Relaxed structures: Ru2CoCuAl2

Films of Ru2CoCuAl2 with (100) faces were cut to different thicknesses. Each has the bulk's composition, and bare surfaces. Indices refer to the conventional cell of the ordered crystal (Cmmm). The in-plane lattice was held at the bulk's, and all atoms relaxed.

The (100) surface of Ru2CoCuAl2 (Cmmm), 4.1 Å film, spin-polarized, relaxed in PBE (VASP):
12
Lattice="12.4652 0 0 0 3.0296 0 0 0 15.0504" pbc="T T F"
Cu 6.233 0 6.019
Al 2.012 0 6.523
Al 10.453 0 6.523
Ru 4.13 1.515 6.518
Ru 8.335 1.515 6.518
Co 0 1.515 7.086
Co 6.233 1.515 7.964
Al 4.221 0 8.527
Al 8.244 0 8.527
Ru 2.103 1.515 8.532
Ru 10.363 1.515 8.532
Cu 0 0 9.032

The (100) surface of Ru2CoCuAl2 (Cmmm), 6.2 Å film, spin-polarized, relaxed in PBE (VASP):
18
Lattice="12.4652 0 0 0 3.0296 0 0 0 17.1007" pbc="T T F"
Al 2.004 0 6.463
Cu 6.233 0 6.546
Al 10.461 0 6.463
Ru 4.133 1.515 6.546
Ru 8.332 1.515 6.546
Co 0 1.515 6.631
Cu 0 0 8.55
Al 4.194 0 8.55
Al 8.271 0 8.55
Ru 2.062 1.515 8.55
Co 6.233 1.515 8.55
Ru 10.403 1.515 8.55
Co 0 1.515 10.469
Al 2.004 0 10.637
Cu 6.233 0 10.555
Al 10.461 0 10.637
Ru 4.133 1.515 10.555
Ru 8.332 1.515 10.555

The (100) surface of Ru2CoCuAl2 (Cmmm), 8.2 Å film, spin-polarized, relaxed in PBE (VASP):
24
Lattice="12.4652 0 0 0 3.0296 0 0 0 19.1511" pbc="T T F"
Al 2.012 0 6.414
Cu 6.233 0 6.368
Al 10.453 0 6.414
Ru 4.141 1.515 6.564
Ru 8.324 1.515 6.564
Co 0 1.515 6.808
Co 6.233 1.515 8.325
Ru 2.057 1.515 8.471
Ru 10.408 1.515 8.471
Al 4.194 0 8.598
Al 8.272 0 8.598
Cu 0 0 8.799
Cu 6.233 0 10.352
Al 2.039 0 10.553
Al 10.426 0 10.553
Ru 4.175 1.515 10.681
Ru 8.29 1.515 10.681
Co 0 1.515 10.827
Co 6.233 1.515 12.343
Ru 2.092 1.515 12.587
Ru 10.373 1.515 12.587
Al 4.221 0 12.737
Al 8.245 0 12.737
Cu 0 0 12.783
